CaMn3O7 (R-3)

The starting structure is that of ZnMn3O7 (R-3), with Zn replaced by Ca.

VASP relaxed the atoms and the lattice in PBE+U, with PBE PAW potentials (O, Ca_pv, Mn_pv), a 520 eV cutoff, Gaussian smearing of 0.05 eV, U = 3.9 eV on Mn d and 4×4×4 k-points along the computed cell's own vectors. r2SCAN was run once at that geometry, with no U, from the same starting spins. The spins are collinear and spin–orbit coupling is left out, so no moment has an orbital part. An atom's moment is the part within a sphere round it, so the atoms' moments needn't add up to the cell's. In a test, such moments on V to Ni lay typically 0.2 to 0.4 μB from measured ordered moments. In a test, a search of spin orders like the one below ended with antiparallel spins for three in four known antiferromagnets, and with parallel ones for seven in eight ferromagnets.

Computing times, on virtual CPUs of a shared server
Method | k-points | Work | Runs | Total CPU time
PBE+U (VASP) | 4×4×4 | 1 cell of 22 atoms, relaxed | 5 | 2.3 h
r2SCAN (VASP) | 4×4×4 | 1 cell of 22 atoms, fixed geometry | 1 | 48 min
A total includes any relaxation, mostly from another method's geometry, and further runs for band edges, spin states, other properties or references, whose cells and meshes can differ.

A machine-learned potential finds that the relaxed structure, once disturbed, distorts and gains about 20 meV per atom or more. The PBE+U formation energy is against the pure elements, each relaxed by the same method but with no U on Mn. It includes the fitted corrections of Wang et al. (2021) that the Materials Project uses: −0.687 eV for each O and −1.668 eV for each Mn. In a test on known compounds, such values lay typically 0.05 eV per atom from measured enthalpies, and over 0.18 in one case of ten. It doesn't show whether the crystal is stable against other compounds.

The crystal is trigonal (R-3). Its 22-atom cell in JSON:
{"lattice_angstrom": [[3.8429, 2.2187, 5.5255], [-3.8429, 2.2187, 5.5255], [0.0, -4.4374, 5.5255]], "species": ["O", "O", "O", "O", "O", "O", "O", "O", "O", "O", "O", "O", "O", "O", "Ca", "Ca", "Mn", "Mn", "Mn", "Mn", "Mn", "Mn"], "fractional": [[0.5609, 0.8482, 0.4089], [0.4089, 0.5609, 0.8482], [0.8482, 0.4089, 0.5609], [0.4391, 0.1518, 0.5911], [0.5911, 0.4391, 0.1518], [0.1518, 0.5911, 0.4391], [0.1444, 0.9945, 0.6693], [0.6693, 0.1444, 0.9945], [0.9945, 0.6693, 0.1444], [0.8556, 0.0055, 0.3307], [0.3307, 0.8556, 0.0055], [0.0055, 0.3307, 0.8556], [0.2781, 0.2781, 0.2781], [0.7219, 0.7219, 0.7219], [0.861, 0.861, 0.861], [0.139, 0.139, 0.139], [0.5798, 0.142, 0.2869], [0.2869, 0.5798, 0.142], [0.142, 0.2869, 0.5798], [0.4202, 0.858, 0.7131], [0.7131, 0.4202, 0.858], [0.858, 0.7131, 0.4202]]}

Spin moments in μB, in the same order of atoms:
PBE+U: −0.11 −0.11 −0.11 −0.11 −0.11 −0.11 −0.06 −0.06 −0.06 −0.06 −0.06 −0.06 −0.09 −0.09 0.02 0.02 3.16 3.16 3.16 3.16 3.16 3.16
r2SCAN: −0.02 −0.02 −0.02 −0.02 −0.02 −0.02 0.03 0.03 0.03 0.03 0.03 0.03 −0.02 −0.02 0.03 0.03 2.93 2.93 2.93 2.93 2.93 2.93

Property | Method and value
Net spin moment of the 22-atom cell | PBE+U gives 18.00 μB, r2SCAN gives 18.00 μB
Formation energy | PBE+U gives −2.159 eV/atom
Volume | PBE+U gives 12.85 Å³ per atom

In PBE+U the state given has parallel spins, and a gap at the computed k-points. Its spins started with sizes of 5 μB on Mn. The crystal was first relaxed from a start with parallel spins, and two other patterns of signs were then tried at that geometry. The first state is the one given. The nearest other had antiparallel spins that cancel, and lay 20 meV per atom of Mn above it. An order that wasn't tried may lie lower. The relaxation kept the symmetry of the atoms and their starting spins. Any distortions of under 0.02 Å were then averaged out.